Crystal record: La3Mn4Pb4 (I-42m)

The starting structure is that of Sr3Ir4Sn4 (I-43m), with Ir replaced by Mn, Sn replaced by Pb, and Sr replaced by La.

Method
VASP relaxed the atoms and the lattice in PBE, with PBE PAW potentials (Mn_pv, La, Pb_d), a 520 eV cutoff, Gaussian smearing of 0.1 eV and 5×5×5 k-points along the computed cell's own vectors. The spins are collinear and spin–orbit coupling is left out, so no moment has an orbital part. An atom's moment is the part within a sphere round it, so the atoms' moments needn't add up to the cell's. In a test, such moments on V to Ni lay typically 0.2 to 0.4 μB from measured ordered moments. In a test, a search of spin orders like the one below ended with antiparallel spins for three in four known antiferromagnets, and with parallel ones for seven in eight ferromagnets.

Computing times, on virtual CPUs of a shared Intel Xeon server
Method | k-points | Work | Runs | Total CPU time
PBE (VASP) | 5×5×5 | 1 cell of 11 atoms, relaxed | 11 | 10 h
A total includes any relaxation, mostly from another method's geometry, and further runs for band edges, spin states, other properties or references, whose cells and meshes can differ.

The relaxed crystal lies within 0.1 Å of the higher symmetry I-43m. In a test of crystals so near a higher symmetry, about one in twenty had stopped over 1 meV per atom short of its minimum. The PBE formation energy is against the pure elements, each relaxed by the same method, and has no fitted corrections. In a test on known compounds, such values lay typically 0.05 eV per atom from measured enthalpies, and over 0.18 in one case of ten. It doesn't show whether the crystal is stable against other compounds.

Structure
The crystal is tetragonal (I-42m). Its 11-atom cell in fractional coordinates:
a, b, c = 7.107, 7.107, 7.107 Å; α, β, γ = 109.67°, 109.37°, 109.37°
Mn 0 0.7849 0.996
Mn 0 0.996 0.7849
Mn 0.2111 0.2151 0.2151
Mn 0.7889 0.004 0.004
La 0.5 0.5 0
La 0 0.5 0.5
La 0.5 0 0.5
Pb 0.4115 0.9978 0.9978
Pb 0 0.0022 0.4137
Pb 0 0.4137 0.0022
Pb 0.5885 0.5863 0.5863

Spin moments in μB, in the same order of atoms:
PBE: 2.68 2.68 −2.68 −2.68 0.00 0.00 0.00 0.01 −0.01 −0.01 0.01

Results
Property | Method and value
Net spin moment of the 11-atom cell | PBE gives 0.00 μB
Formation energy | PBE gives −0.085 eV/atom
Volume | PBE gives 25.12 Å³ per atom

In PBE the state given has antiparallel spins that cancel, and no gap or one of under 0.1 eV. Its spins started with sizes of 4 μB on Mn. The crystal was first relaxed from a start with parallel spins, and two other patterns of signs were then tried at that geometry. The lower lay 102 meV per atom of Mn below the first state, so it was relaxed in its turn and is the one given. The first had parallel spins, with a net moment of 12.72 μB for this cell. An order that wasn't tried may lie lower. The relaxation kept the symmetry of the atoms and their starting spins. Any distortions of under 0.02 Å were then averaged out. The crystal started in the space group I-43m and ended in I-42m. That change may belong to this one state at 0 K, and need not be seen in a sample.